Computed properties of MnFe4PtNi2 (Cm)

The starting structure is that of MnFe3 (P-6m2), with 1/2 of the Mn replaced by Pt and 1/3 of the Fe replaced by Ni in one ordered arrangement.

Method
PBEsol: plane-wave DFT (our DFT code), gave the structure
HSE06: hybrid DFT (our DFT code), at the PBEsol geometry
PET-OMat-S: machine-learned potential, relaxed for itself

Computing times, on virtual CPUs of a shared AMD EPYC server
Method | k-points | One run
PBEsol (our DFT code) | 12×8×12 | 1.9 min on 4 CPUs
r2SCAN (VASP) | 12×8×12 | not given
HSE06 (our DFT code) | 11×8×11 | 4.6 min on 16 CPUs
PET-OMat-S | n/a | under 1 s on 1 CPU
One run is the wall time to compute the 8-atom cell from scratch, at fixed geometry with those k-points, plus any analysis of its bands, orbitals and charges, which differs between methods.

The formation energy's elemental references include antiferromagnetic fcc Mn. HSE06 tends to make a metal's bands too wide and its moments too large, so a GGA is often nearer to measurement. Bulk MnFe4PtNi2 was computed with parallel spins. At its relaxed geometry under PBEsol, the lower of two antiparallel starts ends within 15 meV per magnetic atom, so the true order is left open.

Structure
{"space_group": "Cm (No. 8)", "abc_angstrom": [16.989, 2.725, 4.227], "angles": [90, 103.52, 90], "sites": [["Mn", "2a", 0.0014, 0, 0.6542], ["Fe", "2a", 0.249, 0, 0.0395], ["Fe", "2a", 0.7513, 0, 0.5426], ["Fe", "2a", 0.3709, 0, 0.6449], ["Fe", "2a", 0.1307, 0, 0.4079], ["Ni", "2a", 0.867, 0, 0.1488], ["Ni", "2a", 0.6299, 0, 0.9093], ["Pt", "2a", 0.4998, 0, 0.1528]]}

Stability
At 0 K, PBEsol finds no imaginary vibration at the zone centre. In PBEsol it is unstable against its elements.

Properties
Property | Method and value
Formation energy (eV/atom) | PBEsol gives 0.038, PET-OMat-S gives −0.013
Spin moment per atom (μB) | PBEsol gives 1.92, HSE06 gives 2.25
Volume per atom (Å³) | PBEsol gives 11.89, PET-OMat-S gives 12.47
Bulk modulus (GPa) | PBEsol gives 184, PET-OMat-S gives 167

It has no band gap in PBEsol, and the states at the Fermi level are mainly Fe d and Ni d. It has none in HSE06 either. r2SCAN in our DFT code has no result, as its relaxation didn't settle in 14 steps.